Computed properties of Ti3Hf2CrN6 (P-6)

This crystal was derived from TiMoN2 (P-6; itself made from TaN by substitution) by replacing 33.3% of the Mo by Cr in an ordered pattern, then replacing Mo by Hf.

VASP relaxed the cell in PBEsol, with PBE PAW potentials (N, Ti_sv, Cr_pv, Hf_pv), a 520 eV cutoff, Gaussian smearing of 0.1 eV. A copy was also relaxed with the machine-learned potential MACE-MPA-0.

Computing times, on virtual CPUs of a shared server
Method | k-points | One run
PBEsol (VASP) | 7×7×6 | 89 s on 6 CPUs
MACE-MPA-0 | n/a | under 1 s on 1 CPU
One run is the wall time to compute the 12-atom cell from scratch, at fixed geometry with those k-points, plus any analysis of its bands, orbitals and charges, which differs between methods.

The properties listed below are for a state with no moment on Cr. The density of states is a broadened average over interpolated bands, and can be 20% or more from the value at the Fermi level itself.

The crystal is hexagonal (P-6). Its primitive cell in fractional coordinates:
a, b, c = 5.109, 5.109, 5.712 Å; α, β, γ = 90°, 90°, 120°
N 0.3784 0.9848 0.7516
N 0.6065 0.6216 0.7516
N 0.0152 0.3935 0.7516
N 0.3784 0.9848 0.2484
N 0.6065 0.6216 0.2484
N 0.0152 0.3935 0.2484
Ti 0 0 0.7621
Ti 0 0 0.2379
Ti 0.3333 0.6667 0.5
Cr 0.3333 0.6667 0
Hf 0.6667 0.3333 0
Hf 0.6667 0.3333 0.5

Method | Formation energy (eV/atom) | Volume per atom (Å³) | Bulk modulus (GPa) | Density of states within 0.4 eV of E_F (states/eV per atom)
PBEsol | −1.386 | 10.76 | n/a | 0.52
MACE-MPA-0 | −1.216 | 11.12 | 212 | n/a

It has no band gap in PBEsol, and the states at the Fermi level are mainly Ti d and Cr d.

At 0 K, MACE-MPA-0 finds no imaginary vibration in a supercell of 48 atoms.